Relaxed structures: NbWS2Te2

Sheets with different numbers of (100) layers were taken from layered NbWS2Te2, stacked as in the bulk. Indices refer to the conventional cell of the ordered crystal (Cm). Each sheet stands free in vacuum, and its atoms and in-plane lattice relaxed.

NbWS2Te2 (Cm), relaxed in r2SCAN+D3(BJ):
{"group": "Cm", "cell": {"a": 27.202, "b": 3.39, "c": 5.882, "beta": 94.51}, "sites": [["Nb", "2a", 0.123, 0, 0.465], ["Nb", "2a", 0.3771, 0, 0.037], ["S", "2a", 0.0703, 0.5, 0.2797], ["S", "2a", 0.1743, 0, 0.8255], ["S", "2a", 0.3243, 0.5, 0.182], ["S", "2a", 0.4282, 0, 0.7119], ["Te", "2a", 0.0508, 0, 0.7772], ["Te", "2a", 0.1965, 0.5, 0.3183], ["Te", "2a", 0.3053, 0, 0.6711], ["Te", "2a", 0.4511, 0.5, 0.2344], ["W", "2a", 0.1224, 0.5, 0.9707], ["W", "2a", 0.3767, 0.5, 0.5273]]}

NbWS2Te2 (Cm), relaxed in rVV10:
{"group": "Cm", "cell": {"a": 27.426, "b": 3.44, "c": 5.961, "beta": 94.07}, "sites": [["Nb", "2a", 0.123, 0, 0.4629], ["Nb", "2a", 0.3771, 0, 0.0394], ["S", "2a", 0.0702, 0.5, 0.2792], ["S", "2a", 0.1747, 0, 0.8208], ["S", "2a", 0.324, 0.5, 0.1862], ["S", "2a", 0.4284, 0, 0.7129], ["Te", "2a", 0.0499, 0, 0.7766], ["Te", "2a", 0.1974, 0.5, 0.3137], ["Te", "2a", 0.3043, 0, 0.6767], ["Te", "2a", 0.4518, 0.5, 0.234], ["W", "2a", 0.1225, 0.5, 0.9678], ["W", "2a", 0.3767, 0.5, 0.5298]]}

NbWS2Te2 (Cm), relaxed in r2SCAN+D3(BJ)-ATM:
{"group": "Cm", "cell": {"a": 27.445, "b": 3.397, "c": 5.894, "beta": 94.41}, "sites": [["Nb", "2a", 0.1229, 0, 0.4642], ["Nb", "2a", 0.3772, 0, 0.0374], ["S", "2a", 0.0708, 0.5, 0.2795], ["S", "2a", 0.1736, 0, 0.8245], ["S", "2a", 0.3249, 0.5, 0.1833], ["S", "2a", 0.4277, 0, 0.7119], ["Te", "2a", 0.0514, 0, 0.7775], ["Te", "2a", 0.1958, 0.5, 0.3173], ["Te", "2a", 0.306, 0, 0.6718], ["Te", "2a", 0.4504, 0.5, 0.2343], ["W", "2a", 0.1224, 0.5, 0.9702], ["W", "2a", 0.3768, 0.5, 0.5281]]}

A sheet of NbWS2Te2 (Cm), 1 layer, relaxed in r2SCAN+D3(BJ):
6
Lattice="5.8974 0 0 0 3.393 0 0 0 17.0355" pbc="T T F"
Te 1.466 0 6.543
S 4.331 1.696 7.155
W 3.358 0 8.548
Nb 0.45 1.696 8.554
S 1.432 0 9.977
Te 4.341 1.696 10.496

A sheet of NbWS2Te2 (Cm), 1 layer, relaxed in rVV10:
6
Lattice="5.9652 0 0 0 3.4341 0 0 0 17.0355" pbc="T T F"
Te 1.48 0 6.506
S 4.383 1.717 7.132
W 3.397 0 8.545
Nb 0.453 1.717 8.557
S 1.448 0 9.999
Te 4.394 1.717 10.535

A sheet of NbWS2Te2 (Cm), 1 layer, relaxed in r2SCAN+D3(BJ)-ATM:
6
Lattice="5.9002 0 0 0 3.3954 0 0 0 17.0355" pbc="T T F"
Te 1.467 0 6.545
S 4.333 1.698 7.157
W 3.359 0 8.548
Nb 0.451 1.698 8.554
S 1.433 0 9.975
Te 4.342 1.698 10.494

A sheet of NbWS2Te2 (Cm), 2 layers, relaxed in r2SCAN+D3(BJ):
12
Lattice="5.8904 0 0 0 3.3919 0 0 0 23.9952" pbc="T T F"
Te 1.434 0 6.563
S 4.291 1.696 7.175
W 3.318 0 8.577
Nb 0.417 1.696 8.572
S 1.393 0 9.993
Te 4.308 1.696 10.516
Te 2.451 0 13.478
S 5.476 1.696 14.086
W 0.56 0 15.478
Nb 3.462 1.696 15.481
S 2.482 0 16.911
Te 5.468 1.696 17.424

A sheet of NbWS2Te2 (Cm), 2 layers, relaxed in rVV10:
12
Lattice="5.9617 0 0 0 3.4361 0 0 0 23.9952" pbc="T T F"
Te 1.496 0 6.498
S 4.392 1.718 7.124
W 3.407 0 8.548
Nb 0.467 1.718 8.545
S 1.456 0 9.984
Te 4.413 1.718 10.533
Te 2.435 0 13.465
S 5.492 1.718 14.092
W 0.52 0 15.503
Nb 3.457 1.718 15.511
S 2.466 0 16.961
Te 5.483 1.718 17.491

A sheet of NbWS2Te2 (Cm), 2 layers, relaxed in r2SCAN+D3(BJ)-ATM:
12
Lattice="5.8966 0 0 0 3.3967 0 0 0 23.9952" pbc="T T F"
Te 1.439 0 6.534
S 4.3 1.698 7.146
W 3.327 0 8.546
Nb 0.422 1.698 8.542
S 1.399 0 9.96
Te 4.317 1.698 10.486
Te 2.448 0 13.508
S 5.478 1.698 14.119
W 0.556 0 15.509
Nb 3.46 1.698 15.512
S 2.481 0 16.939
Te 5.469 1.698 17.453
